Relaxed structures: Pt5Ni

In Pt5Ni, the spins of the Ni atoms were started parallel, alternating in sign from one plane of Ni to the next, or absent. Indices refer to the conventional cell of the ordered crystal (P4/mmm). On the cubic axes of the simpler crystal in which Ni and Pt aren't told apart, (001) is of the type {100}, (100) is of the type {110} and (110) is of the type {100}. The atoms, the lattice and the sizes of the moments relaxed in each state.

Pt5Ni (P4/mmm), spins ferromagnetic, relaxed in PBEsol (VASP):
{"group": "P4/mmm", "cell": {"a": 2.745, "c": 11.357}, "sites": [["Ni", "1a", 0, 0, 0], ["Pt", "1d", 0.5, 0.5, 0.5], ["Pt", "2g", 0, 0, 0.3253], ["Pt", "2h", 0.5, 0.5, 0.1495]]}

Pt5Ni (P4/mmm), spins ferromagnetic, relaxed in r2SCAN (our DFT code) (doubtful):
{"group": "P4/mmm", "cell": {"a": 2.762, "c": 11.492}, "sites": [["Ni", "1a", 0, 0, 0], ["Pt", "1d", 0.5, 0.5, 0.5], ["Pt", "2g", 0, 0, 0.3263], ["Pt", "2h", 0.5, 0.5, 0.1492]]}

Pt5Ni (P4/mmm), spins alternating (001) planes, relaxed in PBEsol (VASP):
{"group": "P4/mmm", "cell": {"a": 2.743, "c": 11.377}, "sites": [["Ni", "1a", 0, 0, 0], ["Pt", "1d", 0.5, 0.5, 0.5], ["Pt", "2g", 0, 0, 0.3254], ["Pt", "2h", 0.5, 0.5, 0.1496]]}

Pt5Ni (P4/mmm), spins alternating (001) planes, relaxed in r2SCAN (our DFT code):
{"group": "P4/mmm", "cell": {"a": 2.757, "c": 11.509}, "sites": [["Ni", "1a", 0, 0, 0], ["Pt", "1d", 0.5, 0.5, 0.5], ["Pt", "2g", 0, 0, 0.3261], ["Pt", "2h", 0.5, 0.5, 0.1491]]}

Pt5Ni (started in P4/mmm), spins alternating (100) planes, relaxed in PBEsol (VASP):
{"group": "Pmmm", "cell": {"a": 2.74, "b": 2.746, "c": 11.358}, "sites": [["Ni", "1a", 0, 0, 0], ["Pt", "1h", 0.5, 0.5, 0.5], ["Pt", "2q", 0, 0, 0.3249], ["Pt", "2t", 0.5, 0.5, 0.1494]]}

Pt5Ni (started in P4/mmm), spins alternating (100) planes, relaxed in r2SCAN (our DFT code):
{"group": "Pmmm", "cell": {"a": 2.745, "b": 2.76, "c": 11.539}, "sites": [["Ni", "1a", 0, 0, 0], ["Pt", "1h", 0.5, 0.5, 0.5], ["Pt", "2q", 0, 0, 0.3258], ["Pt", "2t", 0.5, 0.5, 0.1494]]}

Pt5Ni (P4/mmm), spins alternating (110) planes, relaxed in PBEsol (VASP):
{"group": "P4/mmm", "cell": {"a": 2.746, "c": 11.331}, "sites": [["Ni", "1a", 0, 0, 0], ["Pt", "1d", 0.5, 0.5, 0.5], ["Pt", "2g", 0, 0, 0.3248], ["Pt", "2h", 0.5, 0.5, 0.1494]]}

Pt5Ni (P4/mmm), spins alternating (110) planes, relaxed in r2SCAN (our DFT code):
{"group": "P4/mmm", "cell": {"a": 2.756, "c": 11.505}, "sites": [["Ni", "1a", 0, 0, 0], ["Pt", "1d", 0.5, 0.5, 0.5], ["Pt", "2g", 0, 0, 0.3261], ["Pt", "2h", 0.5, 0.5, 0.1494]]}

Pt5Ni (P4/mmm), no spin, relaxed in PBEsol (VASP):
{"group": "P4/mmm", "cell": {"a": 2.747, "c": 11.327}, "sites": [["Ni", "1a", 0, 0, 0], ["Pt", "1d", 0.5, 0.5, 0.5], ["Pt", "2g", 0, 0, 0.3249], ["Pt", "2h", 0.5, 0.5, 0.1493]]}

Pt5Ni (P4/mmm), no spin, relaxed in r2SCAN (our DFT code):
{"group": "P4/mmm", "cell": {"a": 2.763, "c": 11.389}, "sites": [["Ni", "1a", 0, 0, 0], ["Pt", "1d", 0.5, 0.5, 0.5], ["Pt", "2g", 0, 0, 0.3244], ["Pt", "2h", 0.5, 0.5, 0.1482]]}
